Sc3Mn2PdGe3 (Amm2)

The starting structure is a calculated one from the Open Quantum Materials Database.

Structure relaxed by PBEsol in a DFT program. Also run on that structure: the hybrid HSE06. Relaxed separately: the machine-learned potential MACE-MPA-0 and r2SCAN.

Computing times, on virtual CPUs of a shared Intel Xeon server
Method | k-points | One run
PBEsol | 8×5×5 | 1.7 min on 2 CPUs
r2SCAN | 8×5×5 | 1.9 min on 2 CPUs
HSE06 | 8×5×5 | 3.5 min on 8 CPUs
HSE03 | 8×5×5 | 3 min on 8 CPUs
MACE-MPA-0 | n/a | under 1 s on 1 CPU
PBEsol+DMFT (w2dynamics) | 8×6×6 | not given
One run is the wall time to compute the 9-atom cell from scratch, at fixed geometry with those k-points, plus any analysis of its bands, orbitals and charges, which differs between methods. DMFT's k-points and times are for primitive cells, which can have fewer atoms, and one run covers its bands and all the iterations of its loop.

The formation energy's elemental references include antiferromagnetic fcc Mn. HSE06 tends to make a metal's bands too wide and its moments too large, so a GGA is often nearer to measurement. The density of states is a broadened average over interpolated bands, and can be 20% or more from the value at the Fermi level itself. Bulk Sc3Mn2PdGe3 was computed with parallel spins. At its relaxed geometry under PBEsol, the lower of two antiparallel starts ends about 20 meV per magnetic atom lower, so the moment, gap and stability given are not the ground state's.

Formation energy (eV/atom): PBEsol gives −0.725, MACE-MPA-0 gives −0.712
Spin moment per atom (μB): PBEsol gives 0.46, HSE06 gives 0.89, r2SCAN gives 0.85
Volume per atom (Å³): PBEsol gives 16.01, MACE-MPA-0 gives 16.78
Bulk modulus (GPa): PBEsol gives 112, MACE-MPA-0 gives 83
Density of states at E_F (states/eV per atom): PBEsol gives 0.72, HSE06 gives 0.24, r2SCAN gives 0.45
Shear modulus (GPa): PBEsol gives 70, MACE-MPA-0 gives 52

It has no band gap in PBEsol, and the states at the Fermi level are mainly Mn d and Sc d. It has none in HSE06 or HSE03 either. Dynamical mean-field theory (PBEsol+DMFT in w2dynamics; U = 6 eV and J = 0.76 eV on Mn d; U = 5.1 eV and J = 0.7 eV on Pd d) describes the paramagnet at 600 K. Such results depend on U and J. The paramagnet is a bad metal, in which d electrons of Mn scatter too strongly to form quasiparticles, so it has no mass enhancement. It has unscreened d moments of up to 2.6 μB.

At 0 K, PBEsol finds no imaginary vibration at the zone centre, though MACE-MPA-0 finds it unstable, with imaginary vibration in a supercell of 72 atoms (down to 32i cm⁻¹).

Orthorhombic, Amm2 (No. 38), with a = 3.850 Å, b = 11.252 Å, c = 6.652 Å
Sc 2a (0, 0, 0.997), 4d (0, 0.2086, 0.365)
Mn 4e (1/2, 0.3852, 0.204)
Ge 2a (0, 0, 0.590), 4e (1/2, 0.1722, 0.072)
Pd 2b (1/2, 0, 0.334)